Tetragonal LiSbTe2 from first principles

The starting structure is that of YAgTe2 (P-42_1m), with Y replaced by Sb and Ag replaced by Li.

How was it computed?
Structure relaxed by PBEsol in the program GPAW. Relaxed separately: the machine-learned potential SevenNet-0.

Computing times, on virtual CPUs of a shared Intel Xeon server
Method | k-points | One run
PBEsol (GPAW) | 4×4×6 | 4.2 min on 2 CPUs
r2SCAN (VASP) | 4×4×6 | not given
HSE06 (VASP) | 2×2×4 | not given
SevenNet-0 | n/a | under 1 s on 1 CPU
One run is the wall time to compute the 8-atom cell from scratch, at fixed geometry with those k-points, plus any analysis of its bands, orbitals and charges, which differs between methods.

Where are the atoms?
{"space_group": "P-421m (No. 113)", "abc_angstrom": [7.345, 7.345, 4.275], "angles": [90, 90, 90], "sites": [["Li", "2a", 0, 0, 0], ["Sb", "2c", 0, 0.5, 0.2785], ["Te", "4e", 0.7079, 0.2079, 0.241]]}

Li has 4 Te at 2.83 Å; Sb has 6 Te at 2.98 to 3.10 Å.

What does the calculation predict?
Property | Method and value
Formation energy (eV/atom) | PBEsol gives −0.392, SevenNet-0 gives −0.427
Volume per atom (Å³) | PBEsol gives 28.83, SevenNet-0 gives 31.33
Bulk modulus (GPa) | SevenNet-0 gives 22
Highest TO phonon at Γ (cm⁻¹) | PBEsol gives 306, SevenNet-0 gives 278

It has no band gap in PBEsol.

What has been measured?
A sample of this composition has been made, with a cell that fits Fm-3m (Evain et al., 1992).

What is known of its stability?
At 0 K, PBEsol finds it unstable, with imaginary vibration at the zone centre (down to 26i cm⁻¹).